Crystal record: Sn3Ge3Pb2 (R3m)

This crystal was modelled from Sn3Ge3Si2 (R3m; itself made from Ge by substitution) by replacing Si by Pb.

Structure relaxed by r2SCAN in the program VASP. Relaxed separately: the machine-learned potential PET-MAD-S 1.6.

Computing times, on virtual CPUs of a shared Intel Xeon server
Method | k-points | One run
r2SCAN (VASP) | 11×11×11 | 7 min on 16 CPUs
PET-MAD-S 1.6 | n/a | under 1 s on 1 CPU
One run is the wall time to compute the 8-atom cell from scratch, at fixed geometry with those k-points, plus any analysis of its bands, orbitals and charges, which differs between methods.

The density of states is a broadened average over interpolated bands, and can be 20% or more from the value at the Fermi level itself.

The crystal is trigonal (R3m). Its primitive cell in fractional coordinates:
a, b, c = 4.487, 4.487, 14.919 Å; α, β, γ = 98.65°, 98.65°, 60°
Pb 0.9963 0.9963 0.9888
Pb 0.5652 0.5652 0.6955
Ge 0.3086 0.3086 0.9257
Ge 0.253 0.253 0.7589
Ge 0.8132 0.8132 0.4396
Sn 0.4986 0.4986 0.4958
Sn 0.7528 0.7528 0.2583
Sn 0.0624 0.0624 0.1873

Method | Formation energy (eV/atom) | Volume per atom (Å³) | Bulk modulus (GPa) | Density of states at E_F (states/eV per atom)
r2SCAN | 0.122 | 32.02 | n/a | 0.10
PET-MAD-S 1.6 | 0.115 | 32.27 | 45 | n/a

It has no band gap in r2SCAN.

At 0 K, PET-MAD-S 1.6 finds no imaginary vibration in a supercell of 32 atoms. In r2SCAN it is unstable against its elements.